Hf5In2Sn (I4/mmm)

Hf5In2Sn was built from Ti5In2Sn (I4/mmm) by replacing Ti by Hf.

How was it computed?
r2SCAN: meta-GGA DFT (VASP), gave the structure
PBEsol: plane-wave DFT (VASP), relaxed for itself
SevenNet-l3i5: machine-learned potential, relaxed for itself
MS2: meta-GGA DFT (VASP), at the r2SCAN geometry

Computing times, on virtual CPUs of a shared Intel Xeon server
Method | k-points | One run
r2SCAN (VASP) | 10×10×10 | not given
r2SCAN (GPAW) | 10×10×10 | 28 min on 8 CPUs
PBEsol (VASP) | 10×10×10 | not given
OFR2 (VASP) | 10×10×10 | not given
MS2 (VASP) | 10×10×10 | not given
SevenNet-l3i5 | n/a | under 1 s on 1 CPU
One run is the wall time to compute the 8-atom cell from scratch, at fixed geometry with those k-points, plus any analysis of its bands, orbitals and charges, which differs between methods.

The density of states is a broadened average over interpolated bands, and can be 20% or more from the value at the Fermi level itself.

Where are the atoms?
The crystal is tetragonal (I4/mmm). Its primitive cell in POSCAR format:
Hf5In2Sn
1.0
0 -4.3738 0
-4.3738 0 0
2.1869 -2.1869 -8.9618
Hf In Sn
5 2 1
Direct
0 0 0
0.624 0.876 0.752
0.376 0.124 0.248
0.124 0.376 0.752
0.876 0.624 0.248
0.2499 0.7501 0.5001
0.7501 0.2499 0.4999
0.5 0.5 0

What does the calculation predict?
Formation energy (eV/atom): r2SCAN gives −0.282, PBEsol gives −0.291, SevenNet-l3i5 gives −0.198
Volume per atom (Å³): r2SCAN gives 21.43, PBEsol gives 20.88, SevenNet-l3i5 gives 21.91
Bulk modulus (GPa): SevenNet-l3i5 gives 97
Density of states at E_F (states/eV per atom): r2SCAN gives 0.71, PBEsol gives 0.78, MS2 gives 0.78

It has no band gap in r2SCAN, and the states at the Fermi level are mainly Hf d.

What is known of its stability?
At 0 K, SevenNet-l3i5 finds no imaginary vibration in a supercell of 32 atoms.